Relaxed structures: Ti4N

One point defect at a time was put into Ti4N: Ti vacancy (15-fold site); Ti vacancy (14-fold site); N interstitial. The perfect cell has 30 atoms. Its lattice was held, and the atoms relaxed.

Ti4N (Cmmm), relaxed in r2SCAN+rVV10:
{"group": "Cmmm", "cell": {"a": 6.914, "b": 6.951, "c": 3.012}, "sites": [["N", "2c", 0, 0.5, 0.5], ["Ti", "4h", 0.2031, 0, 0.5], ["Ti", "4i", 0, 0.2959, 0]]}

A neutral Ti vacancy (15-fold site) in Ti4N (Cmmm), 30-atom cell, relaxed in r2SCAN:
{"group": "Imm2", "cell": {"a": 6.928, "b": 18.106, "c": 6.973}, "sites": [["N", "4d", 0, 0.086, 0.5071], ["N", "4d", 0, 0.251, 0.5038], ["N", "4d", 0, 0.4163, 0.4944], ["Ti", "2a", 0, 0, 0.6954], ["Ti", "2b", 0, 0.5, 0.2879], ["Ti", "2b", 0, 0.5, 0.6928], ["Ti", "4d", 0, 0.1687, 0.7117], ["Ti", "4d", 0, 0.1692, 0.3036], ["Ti", "4d", 0, 0.3341, 0.2923], ["Ti", "4d", 0, 0.3346, 0.7062], ["Ti", "8e", 0.2033, 0.248, 0.0047], ["Ti", "8e", 0.2062, 0.0801, 0.0012], ["Ti", "8e", 0.2111, 0.4188, 0.9916]]}

A neutral Ti vacancy (15-fold site) in Ti4N (Cmmm), 30-atom cell, relaxed in PBEsol:
{"group": "Imm2", "cell": {"a": 6.896, "b": 17.964, "c": 6.887}, "sites": [["N", "4d", 0, 0.0854, 0.5054], ["N", "4d", 0, 0.2507, 0.5036], ["N", "4d", 0, 0.4162, 0.495], ["Ti", "2a", 0, 0, 0.6961], ["Ti", "2b", 0, 0.5, 0.2876], ["Ti", "2b", 0, 0.5, 0.6952], ["Ti", "4d", 0, 0.1684, 0.3017], ["Ti", "4d", 0, 0.1688, 0.7128], ["Ti", "4d", 0, 0.3338, 0.2918], ["Ti", "4d", 0, 0.3343, 0.7073], ["Ti", "8e", 0.2045, 0.2484, 0.0038], ["Ti", "8e", 0.2071, 0.0802, 0.0017], ["Ti", "8e", 0.2116, 0.4185, 0.9921]]}

A neutral Ti vacancy (15-fold site) in Ti4N (Cmmm), 30-atom cell, relaxed in r2SCAN+rVV10:
{"group": "Imm2", "cell": {"a": 6.914, "b": 18.071, "c": 6.951}, "sites": [["N", "4d", 0, 0.0859, 0.5066], ["N", "4d", 0, 0.251, 0.5037], ["N", "4d", 0, 0.4162, 0.4945], ["Ti", "2a", 0, 0, 0.696], ["Ti", "2b", 0, 0.5, 0.2877], ["Ti", "2b", 0, 0.5, 0.6936], ["Ti", "4d", 0, 0.1686, 0.7121], ["Ti", "4d", 0, 0.1691, 0.3028], ["Ti", "4d", 0, 0.3342, 0.2917], ["Ti", "4d", 0, 0.3345, 0.7067], ["Ti", "8e", 0.2033, 0.248, 0.0046], ["Ti", "8e", 0.2058, 0.0801, 0.0017], ["Ti", "8e", 0.2109, 0.4188, 0.9915]]}

A neutral Ti vacancy (14-fold site) in Ti4N (Cmmm), 30-atom cell, relaxed in r2SCAN:
{"group": "Imm2", "cell": {"a": 6.973, "b": 18.106, "c": 6.928}, "sites": [["N", "2a", 0, 0, 0.5243], ["N", "2b", 0, 0.5, 0.5057], ["N", "4d", 0, 0.1641, 0.4944], ["N", "4d", 0, 0.3324, 0.4963], ["Ti", "2a", 0, 0, 0.8122], ["Ti", "2b", 0, 0.5, 0.2045], ["Ti", "2b", 0, 0.5, 0.7962], ["Ti", "4d", 0, 0.167, 0.7957], ["Ti", "4d", 0, 0.1671, 0.1971], ["Ti", "4d", 0, 0.3325, 0.1988], ["Ti", "4d", 0, 0.3364, 0.7947], ["Ti", "8e", 0.2022, 0.0813, 0.5072], ["Ti", "8e", 0.2026, 0.413, 0.4952], ["Ti", "8e", 0.2039, 0.2488, 0.4973]]}

A neutral Ti vacancy (14-fold site) in Ti4N (Cmmm), 30-atom cell, relaxed in PBEsol:
{"group": "Imm2", "cell": {"a": 6.887, "b": 17.964, "c": 6.896}, "sites": [["N", "2a", 0, 0, 0.5197], ["N", "2b", 0, 0.5, 0.5054], ["N", "4d", 0, 0.1647, 0.4952], ["N", "4d", 0, 0.3324, 0.4966], ["Ti", "2a", 0, 0, 0.8102], ["Ti", "2b", 0, 0.5, 0.2062], ["Ti", "2b", 0, 0.5, 0.7958], ["Ti", "4d", 0, 0.1666, 0.7942], ["Ti", "4d", 0, 0.1679, 0.1991], ["Ti", "4d", 0, 0.3328, 0.2007], ["Ti", "4d", 0, 0.3363, 0.7934], ["Ti", "8e", 0.2026, 0.0813, 0.5047], ["Ti", "8e", 0.2041, 0.4135, 0.4981], ["Ti", "8e", 0.2052, 0.249, 0.4972]]}

A neutral Ti vacancy (14-fold site) in Ti4N (Cmmm), 30-atom cell, relaxed in r2SCAN+rVV10:
{"group": "Imm2", "cell": {"a": 6.951, "b": 18.071, "c": 6.914}, "sites": [["N", "2a", 0, 0, 0.5235], ["N", "2b", 0, 0.5, 0.5058], ["N", "4d", 0, 0.1642, 0.4946], ["N", "4d", 0, 0.3325, 0.4965], ["Ti", "2a", 0, 0, 0.8121], ["Ti", "2b", 0, 0.5, 0.2046], ["Ti", "2b", 0, 0.5, 0.7964], ["Ti", "4d", 0, 0.167, 0.1972], ["Ti", "4d", 0, 0.167, 0.7956], ["Ti", "4d", 0, 0.3326, 0.1989], ["Ti", "4d", 0, 0.3363, 0.7948], ["Ti", "8e", 0.2027, 0.0813, 0.5066], ["Ti", "8e", 0.2033, 0.4131, 0.4956], ["Ti", "8e", 0.2044, 0.2489, 0.4974]]}

A neutral N interstitial in Ti4N (Cmmm), 30-atom cell, relaxed in r2SCAN:
{"group": "Immm", "cell": {"a": 6.928, "b": 6.973, "c": 18.106}, "sites": [["N", "2c", 0, 0, 0.5], ["N", "4j", 0, 0.5, 0.0836], ["N", "4j", 0, 0.5, 0.2499], ["N", "4j", 0, 0.5, 0.4164], ["Ti", "4g", 0, 0.2936, 0], ["Ti", "4h", 0, 0.2978, 0.5], ["Ti", "8l", 0, 0.2955, 0.1669], ["Ti", "8l", 0, 0.2969, 0.3324], ["Ti", "8m", 0.203, 0, 0.2501], ["Ti", "8m", 0.2034, 0, 0.0834], ["Ti", "8m", 0.207, 0, 0.4195]]}

A neutral N interstitial in Ti4N (Cmmm), 30-atom cell, relaxed in PBEsol:
{"group": "Immm", "cell": {"a": 6.887, "b": 6.896, "c": 17.964}, "sites": [["N", "2c", 0, 0, 0.5], ["N", "4j", 0, 0.5, 0.0839], ["N", "4j", 0, 0.5, 0.2502], ["N", "4j", 0, 0.5, 0.4165], ["Ti", "4e", 0.207, 0.5, 0.5], ["Ti", "4f", 0.2024, 0.5, 0], ["Ti", "8l", 0, 0.2041, 0.2499], ["Ti", "8l", 0, 0.2045, 0.0836], ["Ti", "8l", 0, 0.2076, 0.4192], ["Ti", "8m", 0.2043, 0.5, 0.1675], ["Ti", "8m", 0.2055, 0.5, 0.333]]}

A neutral N interstitial in Ti4N (Cmmm), 30-atom cell, relaxed in r2SCAN+rVV10:
{"group": "Immm", "cell": {"a": 6.914, "b": 6.951, "c": 18.071}, "sites": [["N", "2c", 0, 0, 0.5], ["N", "4j", 0, 0.5, 0.0836], ["N", "4j", 0, 0.5, 0.2499], ["N", "4j", 0, 0.5, 0.4163], ["Ti", "4g", 0, 0.2931, 0], ["Ti", "4h", 0, 0.2977, 0.5], ["Ti", "8l", 0, 0.2949, 0.1669], ["Ti", "8l", 0, 0.2964, 0.3325], ["Ti", "8m", 0.203, 0, 0.2502], ["Ti", "8m", 0.2033, 0, 0.0834], ["Ti", "8m", 0.207, 0, 0.4193]]}
